Relaxed structures: Cd5STe4

One point defect at a time was put into Cd5STe4: Te vacancy (site 4 of 4); Cu interstitial. The perfect cell has 30 atoms. Its lattice was held, and the atoms relaxed.

Cd5STe4 (Cm), relaxed in r2SCAN (VASP):
{"group": "Cm", "cell": {"a": 7.877, "b": 4.548, "c": 18.753, "beta": 98.05}, "sites": [["Cd", "2a", 0.1049, 0.5, 0.8145], ["Cd", "2a", 0.2025, 0, 0.6071], ["Cd", "2a", 0.2996, 0.5, 0.3997], ["Cd", "2a", 0.3978, 0, 0.1924], ["Cd", "2a", 0.4948, 0.5, 0.985], ["S", "2a", 0.4492, 0.5, 0.8477], ["Te", "2a", 0.054, 0.5, 0.6616], ["Te", "2a", 0.1513, 0, 0.4547], ["Te", "2a", 0.2494, 0.5, 0.2473], ["Te", "2a", 0.3465, 0, 0.04]]}

Cd5STe4 (Cm), relaxed in PBEsol (VASP):
{"group": "Cm", "cell": {"a": 7.801, "b": 4.504, "c": 18.566, "beta": 98.05}, "sites": [["Cd", "2a", 0.1049, 0.5, 0.8147], ["Cd", "2a", 0.2024, 0, 0.607], ["Cd", "2a", 0.3001, 0.5, 0.3998], ["Cd", "2a", 0.3974, 0, 0.1924], ["Cd", "2a", 0.4949, 0.5, 0.9849], ["S", "2a", 0.4491, 0.5, 0.8473], ["Te", "2a", 0.0539, 0.5, 0.6616], ["Te", "2a", 0.1517, 0, 0.4547], ["Te", "2a", 0.2491, 0.5, 0.2474], ["Te", "2a", 0.3466, 0, 0.0401]]}

A neutral Te vacancy (site 4 of 4) in Cd5STe4 (Cm), 30-atom cell, relaxed in r2SCAN (VASP):
29
Lattice="-6.8214 3.9383 0 6.8214 3.9383 0 -2.2738 -1.3128 -18.5681" pbc="T T T"
Cd -2.408 -0.688 -18.476
Cd -4.071 2.194 -18.476
Te -6.827 1.485 -17.807
Te -4.399 5.157 -17.807
Cd -2.579 1.135 -15.85
Cd 2.097 1.216 -14.951
Cd -0.17 5.143 -14.951
Te -0.339 -0.005 -14.196
Te -2.445 3.644 -14.196
Te 2.213 3.901 -14.092
Cd -0.154 -0.007 -11.318
Cd -2.356 3.805 -11.318
Cd 2.236 3.915 -11.228
Te -4.674 2.616 -10.199
Te -0.053 2.593 -10.168
Te -2.343 6.456 -10.199
Cd -4.569 2.648 -7.331
Cd 0.035 2.643 -7.288
Cd -2.263 6.531 -7.331
Te -2.266 1.315 -6.304
Te -4.52 5.244 -6.182
Te 0.01 5.275 -6.182
Cd -2.087 1.418 -3.46
Cd -4.441 5.243 -3.283
Cd 0.048 5.344 -3.283
S 2.365 3.989 -2.794
S 0.074 0.155 -2.532
S -2.101 3.921 -2.532
Cd 2.761 4.217 -0.338

A neutral Te vacancy (site 4 of 4) in Cd5STe4 (Cm), 30-atom cell, relaxed in PBEsol (VASP):
29
Lattice="-6.7556 3.9004 0 6.7556 3.9004 0 -2.2519 -1.3001 -18.3831" pbc="T T T"
Cd -2.381 -0.684 -18.282
Cd -4.032 2.177 -18.282
Te -6.76 1.485 -17.615
Te -4.344 5.101 -17.615
Cd -2.562 1.119 -15.73
Cd 2.071 1.201 -14.79
Cd -0.175 5.09 -14.79
Te -0.358 0.002 -14.063
Te -2.428 3.586 -14.063
Te 2.202 3.869 -13.956
Cd -0.159 -0.003 -11.212
Cd -2.333 3.761 -11.212
Cd 2.221 3.88 -11.12
Te -4.635 2.595 -10.102
Te -0.048 2.571 -10.069
Te -2.32 6.386 -10.102
Cd -4.525 2.623 -7.262
Cd -2.241 6.467 -7.262
Cd 0.035 2.619 -7.217
Te -2.245 1.302 -6.243
Te -4.476 5.194 -6.12
Te 0.01 5.225 -6.12
Cd -2.074 1.401 -3.418
Cd -4.393 5.189 -3.245
Cd 0.047 5.299 -3.245
S 2.347 3.953 -2.775
S 0.075 0.152 -2.499
S -2.081 3.886 -2.499
Cd 2.752 4.187 -0.336

A neutral Cu interstitial in Cd5STe4 (Cm), 30-atom cell, spin-polarized, relaxed in r2SCAN (VASP):
31
Lattice="-6.8214 3.9383 0 6.8214 3.9383 0 -2.2738 -1.3128 -18.5681" pbc="T T T"
Te -2.196 1.262 -17.81
Te -4.471 5.191 -17.795
Te 0.068 5.181 -17.815
Cd -2.244 1.278 -14.987
Cd -4.524 5.224 -14.969
Cd 0.027 5.209 -14.993
Te -6.796 3.898 -13.977
Te -2.248 3.903 -13.974
Te 2.3 3.912 -13.966
Cd -6.824 3.923 -11.159
Cd -2.277 3.919 -11.157
Cd 2.24 3.941 -11.145
Te 4.53 2.617 -10.168
Te -4.554 2.625 -10.12
Te -0.018 2.602 -10.121
Cd -2.234 6.522 -7.375
Cd -4.551 2.552 -7.304
Cd 0.043 2.635 -7.304
Te -2.286 1.274 -6.236
Te -0.012 5.238 -6.25
Te -4.537 5.251 -6.239
Cu 3.161 3.402 -4.846
Cd -0.026 5.257 -3.355
Cd -2.141 1.348 -3.26
Cd -4.519 5.102 -3.259
S -6.776 3.898 -2.779
S -2.223 3.903 -2.777
S 2.254 3.949 -2.846
Cd -6.749 3.883 -0.237
Cd -2.203 3.878 -0.235
Cd 2.369 3.863 -0.248

A neutral Cu interstitial in Cd5STe4 (Cm), 30-atom cell, spin-polarized, relaxed in PBEsol (VASP):
31
Lattice="-6.7556 3.9004 0 6.7556 3.9004 0 -2.2519 -1.3001 -18.3831" pbc="T T T"
Te -2.176 1.249 -17.634
Te -4.424 5.136 -17.612
Te 0.066 5.131 -17.639
Cd -2.223 1.268 -14.838
Cd -4.482 5.173 -14.813
Cd 0.025 5.16 -14.844
Te -6.734 3.86 -13.834
Te -2.226 3.866 -13.83
Te 2.278 3.876 -13.825
Cd -6.763 3.882 -11.043
Cd -2.253 3.89 -11.04
Cd 2.226 3.901 -11.032
Te -4.507 2.602 -10.023
Te -0.015 2.578 -10.023
Te 4.486 2.594 -10.045
Cd -2.216 6.463 -7.272
Cd -4.504 2.522 -7.239
Cd 0.054 2.615 -7.238
Te -2.252 1.279 -6.176
Te -4.499 5.185 -6.175
Te -0.004 5.187 -6.182
Cu 3.133 3.373 -4.821
Cd -0.026 5.202 -3.322
Cd -2.132 1.333 -3.24
Cd -4.484 5.059 -3.24
S -6.72 3.862 -2.759
S -2.211 3.868 -2.758
S 2.236 3.897 -2.822
Cd -6.686 3.846 -0.236
Cd -2.184 3.84 -0.235
Cd 2.352 3.822 -0.239
